Relaxed structures: CoZnOS

In CoZnOS, every S atom was replaced by Se or Te. Each began in the structure of CoZnOS, and the atoms and the lattice relaxed within its symmetry.

CoZnOSe (P3m1), held on the lattice of CoZnOS, spin-polarized, relaxed in PBEsol (VASP):
{"group": "P3m1", "cell": {"a": 3.439, "c": 5.707}, "sites": [["Co", "1b", "1/3", "2/3", 0.4509], ["O", "1a", 0, 0, 0.3945], ["Se", "1b", "1/3", "2/3", 0.8512], ["Zn", "1a", 0, 0, 0.064]]}
